Crystal record: Ca2CuAgMnO2S2 (I-4m2)

Ca2CuAgMnO2S2 was modelled from Sr2Cu2CoO2S2 (I4/mmm) by replacing Sr by Ca, then replacing 50% of the Cu by Ag in an ordered pattern, then replacing Co by Mn.

How was it computed?
We optimised the atoms and lattice with plane-wave PBEsol in VASP, keeping the symmetry. We then ran the hybrid HSE06 (VASP) on the result. For comparison we relaxed it with the machine-learned potential PET-OMat-S.

Computing times, on virtual CPUs of a shared Intel Xeon server
Method | k-points | One run
PBEsol (VASP) | 8×8×8 | 3.2 min on 4 CPUs
OFR2 (VASP) | 8×8×8 | 3.5 min on 12 CPUs
r2SCAN (VASP) | 8×8×8 | 3 min on 16 CPUs
HSE06 (VASP) | 5×5×5 | 59 min on 16 CPUs
PET-OMat-S | n/a | under 1 s on 1 CPU
One run is the wall time to compute the 9-atom cell from scratch, at fixed geometry with those k-points, plus any analysis of its bands, orbitals and charges, which differs between methods.

A machine-learned potential finds that this structure, once disturbed, distorts and gains at least 38 meV per atom. The formation energy's elemental references include antiferromagnetic fcc Mn and the S8 molecule. The density of states is a broadened average over interpolated bands, and can be 20% or more from the value at the Fermi level itself. The spins were started parallel, and another order may lie lower.

Where are the atoms?
{"space_group": "I-4m2 (No. 119)", "abc_angstrom": [3.88, 3.88, 17.644], "angles": [90, 90, 90], "sites": [["O", "4f", 0.5, 0, 0.0001], ["S", "4e", 0, 0, 0.1527], ["Mn", "2a", 0, 0, 0], ["Ag", "2d", 0.5, 0, 0.25], ["Cu", "2c", 0, 0.5, 0.25], ["Ca", "4e", 0, 0, 0.4109]]}

What does the calculation predict?
Property | Method and value
Formation energy (eV/atom) | PBEsol gives −1.474
Spin moment per atom (μB) | PBEsol gives 0.43, HSE06 gives 0.52
Volume per atom (Å³) | PBEsol gives 14.76, PET-OMat-S gives 16.03
Density of states at E_F (states/eV per atom) | PBEsol gives 0.37

It has no band gap in PBEsol. r2SCAN in the program VASP disagrees on the density of states at E_F, giving 0.17 states/eV per atom. PBEsol+DMFT in the program w2dynamics has no result, as its Monte Carlo chains stayed in different states.

What is known of its stability?
At 0 K, PET-OMat-S finds it unstable, with imaginary vibration at the zone centre (down to 83i cm⁻¹).